Relaxed structures: GaAl2Sb3

Films of GaAl2Sb3 with (11-20) faces were cut to different thicknesses. Each has the bulk's composition, and bare surfaces. Indices refer to the conventional cell of the ordered crystal (P3m1). On the cubic axes of the simpler crystal in which Al and Ga aren't told apart, (11-20) is of the type {110}. The in-plane lattice was held at the bulk's, and all atoms relaxed.

The (11-20) surface of GaAl2Sb3 (P3m1), 4.4 Å film, relaxed in PBE (VASP):
12
Lattice="10.778 0 0 0 7.6278 0 0 0 15.202" pbc="T T F"
Sb 4.636 1.054 6.209
Sb 8.225 3.617 6.207
Sb 1.037 6.167 6.215
Al 7.037 1.485 7.333
Ga 10.643 4.013 7.298
Al 3.45 6.548 7.333
Ga 10.643 0.199 7.904
Al 3.45 2.734 7.869
Al 7.037 5.299 7.869
Sb 1.037 2.353 8.987
Sb 4.636 4.868 8.993
Sb 8.225 7.431 8.995

The (11-20) surface of GaAl2Sb3 (P3m1), 6.6 Å film, relaxed in PBE (VASP):
18
Lattice="10.778 0 0 0 7.6278 0 0 0 17.4039" pbc="T T F"
Sb 4.472 1.301 6.236
Sb 8.061 3.835 6.241
Sb 0.876 6.394 6.24
Ga 10.639 4.015 6.944
Al 7.033 1.478 6.996
Al 3.447 6.57 6.978
Al 3.781 2.266 8.702
Sb 1.051 2.352 8.702
Al 7.362 4.808 8.702
Sb 4.628 4.871 8.702
Ga 0.197 7.389 8.702
Sb 8.232 7.406 8.702
Al 7.033 1.478 10.408
Al 3.447 6.57 10.426
Ga 10.639 4.015 10.46
Sb 4.472 1.301 11.168
Sb 8.061 3.835 11.163
Sb 0.876 6.394 11.164

The (11-20) surface of GaAl2Sb3 (P3m1), 8.8 Å film, relaxed in PBE (VASP):
24
Lattice="10.778 0 0 0 7.6278 0 0 0 19.6059" pbc="T T F"
Sb 4.472 1.299 6.198
Sb 8.067 3.835 6.2
Sb 0.869 6.392 6.216
Ga 10.601 4.066 7.043
Al 6.989 1.545 7.09
Al 3.399 6.632 7.077
Al 3.708 2.378 8.559
Al 7.299 4.919 8.561
Ga 0.108 7.491 8.576
Sb 1.002 2.414 8.776
Sb 4.587 4.943 8.774
Sb 8.178 7.482 8.781
Sb 4.587 1.129 10.832
Sb 8.178 3.668 10.825
Sb 1.002 6.228 10.83
Al 7.299 1.105 11.045
Ga 0.108 3.677 11.03
Al 3.708 6.191 11.046
Al 3.399 2.818 12.529
Al 6.989 5.359 12.516
Ga 10.601 0.252 12.563
Sb 8.067 0.021 13.406
Sb 0.869 2.578 13.39
Sb 4.472 5.113 13.408
